Relaxed structures: PtNiSi2

The amount of In in PtNiSi2 was varied, by putting it in place of one Si atom (site 2 of 2) in cells of 32, 16 and 8 atoms. In each cell the atoms and the lattice relaxed.

PtNiSi2 (Pmn21), relaxed in r2SCAN+rVV10 (VASP):
{"group": "Pmn2_1", "cell": {"a": 3.469, "b": 5.373, "c": 5.803}, "sites": [["Ni", "2a", 0, 0.7488, 0.1945], ["Pt", "2a", 0, 0.2441, 0.3138], ["Si", "2a", 0, 0.0777, 0.9147], ["Si", "2a", 0, 0.5745, 0.577]]}

In substituting for Si (site 2 of 2) in PtNiSi2 (Pmn21), 6.25% In, relaxed in PBEsol (VASP):
32
Lattice="-0.0003 5.8324 5.3943 -0.0003 -5.8225 5.3837 6.9868 0.0049 5.3894" pbc="T T T"
Si 0.873 -0.542 3.098
Pt 2.731 -1.798 3.977
Ni 0.873 1.752 4.057
Si 2.651 0.493 4.987
Si 4.341 -2.402 5.8
In 0.873 -2.303 5.806
Si 0.873 3.41 5.8
Ni 6.108 -1.145 6.72
Pt 0.873 1.063 6.67
Pt 4.401 1.12 6.681
Ni 2.625 4.683 6.725
Pt 0.873 -4.81 6.768
Ni 2.795 -1.038 6.828
Si 2.617 -3.396 7.747
Si 2.62 2.426 7.676
Si 6.116 2.431 7.753
Si 0.873 -0.48 8.462
Si 4.321 -0.389 8.487
Si 4.412 5.439 8.493
Ni 0.873 1.714 9.31
Ni 4.374 -4.027 9.407
Pt 6.002 -1.793 9.367
Ni 4.359 1.8 9.413
Pt 2.617 -1.823 9.494
Pt 6.116 4.005 9.499
Si 6.154 -5.301 10.366
Si 2.578 0.526 10.371
Si 6.082 0.497 10.376
Si 4.392 -2.398 11.189
Pt 4.332 1.125 12.07
Ni 5.938 -1.033 12.217
Si 6.113 2.431 13.065

In substituting for Si (site 2 of 2) in PtNiSi2 (Pmn21), 6.25% In, relaxed in PBE (CP2K):
32
Lattice="-0.0003 5.9089 5.457 -0.0003 -5.9025 5.4501 7.0628 0.0032 5.4539" pbc="T T T"
Si 0.883 -0.55 3.135
Pt 2.763 -1.81 4.015
Ni 0.883 1.767 4.116
Si 2.682 0.497 5.06
Si 4.392 -2.441 5.855
In 0.883 -2.341 5.871
Si 0.883 3.449 5.854
Ni 6.176 -1.169 6.79
Pt 0.882 1.085 6.762
Pt 4.448 1.146 6.772
Ni 2.652 4.736 6.793
Pt 0.882 -4.873 6.867
Ni 2.84 -1.056 6.897
Si 2.646 -3.448 7.846
Si 2.647 2.461 7.771
Si 6.182 2.457 7.85
Si 0.882 -0.488 8.56
Si 4.367 -0.395 8.585
Si 4.461 5.511 8.589
Ni 0.882 1.715 9.431
Ni 4.425 -4.091 9.528
Pt 6.065 -1.806 9.469
Ni 4.402 1.814 9.531
Pt 2.643 -1.842 9.593
Pt 6.184 4.064 9.596
Si 6.22 -5.382 10.505
Si 2.608 0.523 10.509
Si 6.146 0.5 10.514
Si 4.435 -2.438 11.308
Pt 4.38 1.149 12.226
Ni 5.987 -1.053 12.351
Si 6.18 2.464 13.225

In substituting for Si (site 2 of 2) in PtNiSi2 (Pmn21), 12.5% In, relaxed in PBEsol (VASP):
16
Lattice="-3.5191 -0.0024 -5.4078 3.5198 -0.0024 -5.4074 -3.5195 -5.8668 -0.0029" pbc="T T T"
Pt -2.639 -4.778 -9.404
Ni -0.632 -1.095 -9.412
Si -0.837 -3.453 -8.476
Si 0.88 -0.503 -7.646
Ni -2.639 -4.132 -6.76
Pt -0.997 -1.818 -6.798
Si -4.481 -5.365 -5.799
Si -0.798 -5.365 -5.798
Si -2.639 -2.485 -5.032
In 0.88 -2.282 -4.963
Pt -2.639 -4.814 -4.17
Ni -1.127 -1.092 -4.004
Si -0.923 -3.45 -3.068
Si 0.88 -0.41 -2.36
Ni -2.64 -4.116 -1.464
Pt -0.762 -1.815 -1.391

In substituting for Si (site 2 of 2) in PtNiSi2 (Pmn21), 12.5% In, relaxed in PBE (CP2K):
16
Lattice="-3.5531 0.0011 -5.4772 3.5537 0.0011 -5.4768 -3.5534 -5.9633 0.001" pbc="T T T"
Pt -2.664 -4.844 -9.503
Ni -0.627 -1.107 -9.542
Si -0.848 -3.502 -8.573
Si 0.889 -0.507 -7.746
Pt -1.013 -1.828 -6.899
Ni -2.665 -4.206 -6.83
Si -4.526 -5.456 -5.854
Si -0.804 -5.456 -5.854
Si -2.665 -2.524 -5.11
In 0.889 -2.331 -5.038
Pt -2.665 -4.868 -4.208
Ni -1.149 -1.108 -4.065
Si -0.928 -3.504 -3.096
Si 0.888 -0.414 -2.406
Ni -2.665 -4.203 -1.479
Pt -0.764 -1.83 -1.422

In substituting for Si (site 2 of 2) in PtNiSi2 (Pmn21), 25% In, relaxed in PBEsol (VASP) (doubtful):
8
Lattice="-3.6009 0 -0.0002 0.0003 0.1616 -5.1804 0 -6.3541 0.1697" pbc="T T T"
In -2.7 -2.446 -4.703
Ni -0.9 -0.762 -3.892
Pt -2.7 -4.974 -3.747
Si -0.9 -3.892 -2.477
Si -2.701 -0.479 -2.386
Pt -0.9 -1.736 -1.421
Ni -2.701 -4.69 -1.182
Si -0.9 -5.79 -0.235

In substituting for Si (site 2 of 2) in PtNiSi2 (Pmn21), 25% In, relaxed in PBE (Quantum ESPRESSO):
8
Lattice="-3.6369 0 -0.0002 0.0003 0.1833 -5.2325 0 -6.4686 0.1943" pbc="T T T"
In -2.727 -2.482 -4.761
Ni -0.909 -0.753 -3.941
Pt -2.727 -5.031 -3.752
Si -0.909 -3.953 -2.446
Si -2.728 -0.478 -2.433
Pt -0.909 -1.739 -1.448
Ni -2.728 -4.81 -1.166
Si -0.909 -5.895 -0.206

In substituting for Si (site 2 of 2) in PtNiSi2 (Pmn21), 25% In, relaxed in r2SCAN+rVV10 (VASP):
8
Lattice="-3.6091 0 -0.0002 0.0003 0.1841 -5.1628 0 -6.4205 0.1945" pbc="T T T"
In -2.707 -2.46 -4.697
Ni -0.902 -0.748 -3.896
Pt -2.707 -4.986 -3.701
Si -0.902 -3.928 -2.393
Si -2.707 -0.476 -2.407
Pt -0.902 -1.722 -1.425
Ni -2.707 -4.78 -1.148
Si -0.902 -5.846 -0.206
